Relaxed structures: TiSn3S3Se5

Sheets with different numbers of (100) layers were taken from layered TiSn3S3Se5, stacked as in the bulk. Indices refer to the conventional cell of the ordered crystal (Pm). Each sheet stands free in vacuum, and its atoms and in-plane lattice relaxed.

TiSn3S3Se5 (Pm), relaxed in HSE06+D3 (VASP):
{"group": "Pm", "cell": {"a": 6.215, "b": 7.427, "c": 6.425, "beta": 90.46}, "sites": [["S", "1b", 0.7643, 0.5, 0.8252], ["S", "2c", 0.7708, 0.2555, 0.3352], ["Se", "1a", 0.2551, 0, 0.1679], ["Se", "1a", 0.7477, 0, 0.8339], ["Se", "1b", 0.2384, 0.5, 0.1899], ["Se", "2c", 0.2408, 0.2695, 0.6563], ["Sn", "1a", 0.009, 0, 0.5026], ["Sn", "2c", 0.0059, 0.2552, 0.9981], ["Ti", "1b", 0.9503, 0.5, 0.5012]]}

TiSn3S3Se5 (Pm), relaxed in rVV10 (our DFT code):
{"group": "Pm", "cell": {"a": 5.951, "b": 7.637, "c": 6.611, "beta": 90.61}, "sites": [["S", "1b", 0.7494, 0.5, 0.8187], ["S", "2c", 0.7553, 0.2596, 0.3372], ["Se", "1a", 0.2763, 0, 0.171], ["Se", "1a", 0.7265, 0, 0.8361], ["Se", "1b", 0.254, 0.5, 0.1928], ["Se", "2c", 0.2574, 0.2715, 0.6544], ["Sn", "1a", 0.0121, 0, 0.5051], ["Sn", "2c", 0.0108, 0.2555, 0.9965], ["Ti", "1b", 0.9347, 0.5, 0.5002]]}

TiSn3S3Se5 (Pm), relaxed in r2SCAN+D3(BJ) (our DFT code):
{"group": "Pm", "cell": {"a": 6.072, "b": 7.459, "c": 6.451, "beta": 90.47}, "sites": [["S", "1b", 0.7579, 0.5, 0.8248], ["S", "2c", 0.7644, 0.2559, 0.335], ["Se", "1a", 0.263, 0, 0.1692], ["Se", "1a", 0.7401, 0, 0.8343], ["Se", "1b", 0.2454, 0.5, 0.1889], ["Se", "2c", 0.2475, 0.2687, 0.6562], ["Sn", "1a", 0.0093, 0, 0.5031], ["Sn", "2c", 0.0075, 0.2551, 0.9978], ["Ti", "1b", 0.9456, 0.5, 0.5017]]}

A sheet of TiSn3S3Se5 (Pm), 1 layer, relaxed in HSE06+D3 (VASP):
12
Lattice="6.4249 0 0 0 7.4241 0 0 0 16.2713" pbc="T T F"
Se 1.061 0 6.551
Se 4.207 2.002 6.644
Se 4.207 5.422 6.644
Se 1.213 3.712 6.663
Sn 3.228 0 8.084
Sn 6.412 1.893 8.109
Sn 6.412 5.531 8.109
Ti 3.224 3.712 8.458
S 2.163 1.892 9.57
S 5.314 3.712 9.614
S 2.163 5.532 9.57
Se 5.37 0 9.713

A sheet of TiSn3S3Se5 (Pm), 1 layer, relaxed in rVV10 (our DFT code):
12
Lattice="6.5735 0 0 0 7.5825 0 0 0 16.2713" pbc="T T F"
Se 1.093 0 6.478
Se 4.287 2.075 6.61
Se 1.272 3.791 6.64
Se 4.287 5.507 6.61
Sn 3.31 0 8.055
Sn 6.553 1.935 8.079
Sn 6.553 5.647 8.079
Ti 3.299 3.791 8.564
S 2.22 1.943 9.605
S 2.22 5.639 9.605
Se 5.507 0 9.749
S 5.414 3.791 9.657

A sheet of TiSn3S3Se5 (Pm), 1 layer, relaxed in r2SCAN+D3(BJ) (our DFT code):
12
Lattice="6.449 0 0 0 7.4518 0 0 0 16.2713" pbc="T T F"
Se 1.07 0 6.538
Se 4.224 2.005 6.638
Se 4.224 5.446 6.638
Se 1.212 3.726 6.657
Sn 3.242 0 8.081
Sn 6.434 1.899 8.1
Sn 6.434 5.553 8.1
Ti 3.238 3.726 8.484
S 2.168 1.899 9.575
S 5.336 3.726 9.621
S 2.168 5.553 9.575
Se 5.392 0 9.722

A sheet of TiSn3S3Se5 (Pm), 2 layers, relaxed in HSE06+D3 (VASP):
24
Lattice="6.4238 0 0 0 7.4244 0 0 0 22.2247" pbc="T T F"
Se 1.07 0 6.408
Se 4.216 2.002 6.495
Se 1.221 3.712 6.517
Se 4.216 5.423 6.495
Sn 3.237 0 7.937
Sn 6.42 1.895 7.964
Sn 6.42 5.53 7.964
Ti 3.235 3.712 8.305
S 2.175 1.895 9.421
S 2.175 5.529 9.421
S 5.323 3.712 9.465
Se 5.377 0 9.566
Se 1.117 0 12.657
Se 4.258 2 12.746
Se 4.258 5.425 12.746
Se 1.261 3.712 12.761
Sn 3.281 0 14.19
Sn 0.04 1.894 14.209
Sn 0.04 5.53 14.209
Ti 3.271 3.712 14.554
S 2.216 1.895 15.671
S 5.363 3.712 15.71
S 2.216 5.53 15.671
Se 5.423 0 15.815

A sheet of TiSn3S3Se5 (Pm), 2 layers, relaxed in rVV10 (our DFT code):
24
Lattice="6.5917 0 0 0 7.6067 0 0 0 22.2247" pbc="T T F"
Se 1.1 0 6.479
Se 4.299 2.077 6.592
Se 1.27 3.803 6.625
Se 4.299 5.53 6.592
Sn 3.323 0 8.042
Sn 6.569 1.944 8.07
Sn 6.569 5.663 8.07
Ti 3.316 3.803 8.525
S 2.237 1.965 9.585
S 5.431 3.803 9.637
S 2.237 5.642 9.585
Se 5.52 0 9.751
Se 1.168 0 12.455
Se 4.36 2.07 12.58
Se 1.327 3.803 12.601
Se 4.36 5.537 12.58
Sn 3.389 0 14.037
Sn 0.039 1.942 14.043
Sn 0.039 5.665 14.043
Ti 3.356 3.803 14.532
S 2.291 1.957 15.573
S 5.48 3.803 15.609
S 2.291 5.65 15.573
Se 5.59 0 15.721

A sheet of TiSn3S3Se5 (Pm), 2 layers, relaxed in r2SCAN+D3(BJ) (our DFT code):
24
Lattice="6.4512 0 0 0 7.455 0 0 0 22.2247" pbc="T T F"
Se 1.079 0 6.476
Se 4.231 2.006 6.571
Se 1.219 3.728 6.592
Se 4.231 5.449 6.571
Sn 3.25 0 8.015
Sn 6.443 1.901 8.035
Sn 6.443 5.554 8.035
Ti 3.251 3.728 8.413
S 2.181 1.905 9.509
S 2.181 5.55 9.509
S 5.346 3.728 9.554
Se 5.4 0 9.656
Se 1.132 0 12.562
Se 4.278 2.004 12.66
Se 1.262 3.728 12.67
Se 4.278 5.451 12.66
Sn 3.3 0 14.108
Sn 0.04 1.901 14.117
Sn 0.04 5.554 14.117
Ti 3.288 3.728 14.5
S 2.223 1.903 15.595
S 5.388 3.728 15.634
S 2.223 5.552 15.595
Se 5.45 0 15.742
